Relaxed structures: BN

One point defect at a time was put into strained BN: B vacancy; H interstitial. The perfect cell has 24 atoms. Its lattice was held, and the atoms relaxed.

BN (Fmm2), under +0.75% of biaxial strain in the (010) plane, relaxed in rev-vdW-DF2 (VASP):
{"group": "Fmm2", "cell": {"a": 2.531, "b": 6.562, "c": 4.377}, "sites": [["B", "4a", 0, 0, 0.0001], ["N", "4a", 0, 0, 0.6666]]}

A neutral B vacancy in BN (Fmm2), under +0.75% of biaxial strain in the (010) plane, 24-atom cell, spin-polarized, relaxed in rev-vdW-DF2 (VASP):
23
Lattice="0 0 6.5616 5.6899 1.0956 3.2808 -1.8882 5.4781 3.2808" pbc="T T T"
B 0.629 1.112 3.281
B 3.17 1.1 3.281
N 1.907 1.734 3.281
N 4.441 1.818 3.281
B -0.63 3.277 3.281
N 0.543 4.072 3.281
B -1.882 5.475 3.281
N 1.261 0.739 6.562
N 3.791 0.74 6.562
B 1.272 2.197 6.562
B 3.79 2.194 6.562
N 0.013 2.924 6.562
N 2.533 2.921 6.562
N 5.051 2.918 6.562
B 0.008 4.382 6.562
B 2.532 4.375 6.562
N -1.253 5.111 6.562
N 1.274 5.104 6.562
N 3.79 5.112 6.562
B 4.429 3.277 9.842
N 3.25 4.056 9.842
B 0.647 5.485 9.842
B 3.152 5.474 9.842

A neutral H interstitial in BN (Fmm2), under +0.75% of biaxial strain in the (010) plane, 24-atom cell, spin-polarized, relaxed in rev-vdW-DF2 (VASP):
25
Lattice="0 0 6.5616 5.6899 1.0956 3.2808 -1.8882 5.4781 3.2808" pbc="T T T"
B 0.666 1.086 3.216
B 3.187 1.089 3.217
N -0.599 1.817 3.222
N 1.929 1.817 3.245
B -0.599 3.286 3.247
N 0.664 4.012 3.295
B 1.921 3.285 3.355
N 1.294 0.723 6.48
B 1.259 2.169 6.501
B 3.869 2.158 6.531
N 0.032 2.917 6.49
B 0.027 4.38 6.498
B 2.557 4.415 6.501
N -1.23 5.107 6.485
N 1.298 5.105 6.49
N 3.829 5.106 6.48
N 2.567 2.911 6.855
H 2.593 2.896 7.915
N 4.456 1.819 9.77
B 4.455 3.282 9.779
N 3.197 4.01 9.806
B -1.862 5.473 9.753
B 0.663 5.468 9.808
B 3.201 5.469 9.777
N 1.936 6.201 9.784
